Relaxed structures: CdSnAs2

Biaxial strain was applied to CdSnAs2 in the (110) plane. Positive strain is tensile. The atoms and the rest of the lattice relaxed, so that the only stress is the imposed one.

CdSnAs2 (I-42d), relaxed in N12 (VASP):
{"group": "I-42d", "cell": {"a": 6.113, "c": 11.998}, "sites": [["As", "8d", 0.2462, 0.25, 0.625], ["Cd", "4a", 0, 0, 0], ["Sn", "4b", 0, 0, 0.5]]}

CdSnAs2 (I-42d), -0.8% biaxial strain in the (110) plane, relaxed in PBEsol (our DFT code):
{"group": "Fdd2", "cell": {"a": 8.562, "b": 8.687, "c": 11.906}, "sites": [["As", "16b", 0.0003, 0.2492, 0.8743], ["Cd", "8a", 0, 0, 0.2509], ["Sn", "8a", 0, 0, 0.7504]]}

CdSnAs2 (I-42d), -0.8% biaxial strain in the (110) plane, relaxed in r2SCAN (our DFT code):
{"group": "Fdd2", "cell": {"a": 8.619, "b": 8.742, "c": 11.931}, "sites": [["As", "16b", 0.0019, 0.2525, 0.1256], ["Cd", "8a", 0, 0, 0.2491], ["Sn", "8a", 0, 0, 0.7496]]}

CdSnAs2 (I-42d), -0.8% biaxial strain in the (110) plane, relaxed in HSE06 (VASP):
{"group": "Fdd2", "cell": {"a": 8.594, "b": 8.716, "c": 11.955}, "sites": [["As", "16b", 0.0027, 0.2466, 0.8744], ["Cd", "8a", 0, 0, 0.2509], ["Sn", "8a", 0, 0, 0.7503]]}

CdSnAs2 (I-42d), -0.8% biaxial strain in the (110) plane, relaxed in LDA (CP2K):
{"group": "Fdd2", "cell": {"a": 8.484, "b": 8.606, "c": 11.781}, "sites": [["As", "16b", 0.001, 0.2484, 0.8744], ["Cd", "8a", 0, 0, 0.251], ["Sn", "8a", 0, 0, 0.7503]]}

CdSnAs2 (I-42d), +0.8% biaxial strain in the (110) plane, relaxed in PBEsol (our DFT code):
{"group": "Fdd2", "cell": {"a": 8.579, "b": 8.7, "c": 12.098}, "sites": [["As", "16b", 0.0003, 0.2509, 0.8756], ["Cd", "8a", 0, 0, 0.9991], ["Sn", "8a", 0, 0, 0.4996]]}

CdSnAs2 (I-42d), +0.8% biaxial strain in the (110) plane, relaxed in r2SCAN (our DFT code):
{"group": "Fdd2", "cell": {"a": 8.638, "b": 8.758, "c": 12.123}, "sites": [["As", "16b", 0.002, 0.2474, 0.6244], ["Cd", "8a", 0, 0, 0.0008], ["Sn", "8a", 0, 0, 0.5004]]}

CdSnAs2 (I-42d), +0.8% biaxial strain in the (110) plane, relaxed in HSE06 (VASP):
{"group": "Fdd2", "cell": {"a": 8.618, "b": 8.733, "c": 12.148}, "sites": [["As", "16b", 0.0029, 0.2466, 0.6245], ["Cd", "8a", 0, 0, 0.0007], ["Sn", "8a", 0, 0, 0.5003]]}

CdSnAs2 (I-42d), +0.8% biaxial strain in the (110) plane, relaxed in LDA (CP2K):
{"group": "Fdd2", "cell": {"a": 8.503, "b": 8.621, "c": 11.971}, "sites": [["As", "16b", 0.001, 0.2515, 0.8756], ["Cd", "8a", 0, 0, 0.9991], ["Sn", "8a", 0, 0, 0.4997]]}

CdSnAs2 (I-42d), +1.6% biaxial strain in the (110) plane, relaxed in PBEsol (our DFT code):
{"group": "Fdd2", "cell": {"a": 8.527, "b": 8.77, "c": 12.194}, "sites": [["As", "16b", 0.0001, 0.2489, 0.6238], ["Cd", "8a", 0, 0, 0.0017], ["Sn", "8a", 0, 0, 0.5007]]}

CdSnAs2 (I-42d), +1.6% biaxial strain in the (110) plane, relaxed in AM05 (VASP):
{"group": "Fdd2", "cell": {"a": 8.564, "b": 8.801, "c": 12.236}, "sites": [["As", "16b", 0.0006, 0.2516, 0.8761], ["Cd", "8a", 0, 0, 0.9985], ["Sn", "8a", 0, 0, 0.4993]]}

CdSnAs2 (I-42d), +1.6% biaxial strain in the (110) plane, relaxed in N12 (VASP):
{"group": "Fdd2", "cell": {"a": 8.551, "b": 8.784, "c": 12.191}, "sites": [["As", "16b", 0.0016, 0.2475, 0.6239], ["Cd", "8a", 0, 0, 0.0014], ["Sn", "8a", 0, 0, 0.5008]]}

CdSnAs2 (I-42d), +1.6% biaxial strain in the (110) plane, relaxed in r2SCAN (our DFT code):
{"group": "Fdd2", "cell": {"a": 8.589, "b": 8.828, "c": 12.219}, "sites": [["As", "16b", 0.0018, 0.2529, 0.8761], ["Cd", "8a", 0, 0, 0.9984], ["Sn", "8a", 0, 0, 0.4993]]}

CdSnAs2 (I-42d), +1.6% biaxial strain in the (110) plane, relaxed in HSE06 (VASP):
{"group": "Fdd2", "cell": {"a": 8.583, "b": 8.802, "c": 12.244}, "sites": [["As", "16b", 0.0028, 0.2463, 0.6241], ["Cd", "8a", 0, 0, 0.0011], ["Sn", "8a", 0, 0, 0.5007]]}

CdSnAs2 (I-42d), +1.6% biaxial strain in the (110) plane, relaxed in LDA (CP2K):
{"group": "Fdd2", "cell": {"a": 8.455, "b": 8.69, "c": 12.066}, "sites": [["As", "16b", 0.0007, 0.2482, 0.6239], ["Cd", "8a", 0, 0, 0.0017], ["Sn", "8a", 0, 0, 0.5006]]}

CdSnAs2 (I-42d), +1.6% biaxial strain in the (110) plane, other dimensions held, relaxed in PBEsol (our DFT code):
{"group": "Fdd2", "cell": {"a": 8.631, "b": 8.77, "c": 12.194}, "sites": [["As", "16b", 0.0005, 0.2489, 0.6243], ["Cd", "8a", 0, 0, 0.0009], ["Sn", "8a", 0, 0, 0.5004]]}

CdSnAs2 (I-42d), +1.6% biaxial strain in the (110) plane, other dimensions held, relaxed in r2SCAN (our DFT code):
{"group": "Fdd2", "cell": {"a": 8.689, "b": 8.828, "c": 12.219}, "sites": [["As", "16b", 0.0023, 0.2528, 0.8756], ["Cd", "8a", 0, 0, 0.9992], ["Sn", "8a", 0, 0, 0.4995]]}

CdSnAs2 (I-42d), +1.6% biaxial strain in the (110) plane, other dimensions held, relaxed in HSE06 (VASP):
{"group": "Fdd2", "cell": {"a": 8.664, "b": 8.802, "c": 12.244}, "sites": [["As", "16b", 0.0032, 0.2463, 0.6245], ["Cd", "8a", 0, 0, 0.0006], ["Sn", "8a", 0, 0, 0.5005]]}

CdSnAs2 (I-42d), +1.6% biaxial strain in the (110) plane, other dimensions held, relaxed in LDA (CP2K):
{"group": "Fdd2", "cell": {"a": 8.553, "b": 8.69, "c": 12.066}, "sites": [["As", "16b", 0.0011, 0.2483, 0.6244], ["Cd", "8a", 0, 0, 0.0009], ["Sn", "8a", 0, 0, 0.5004]]}
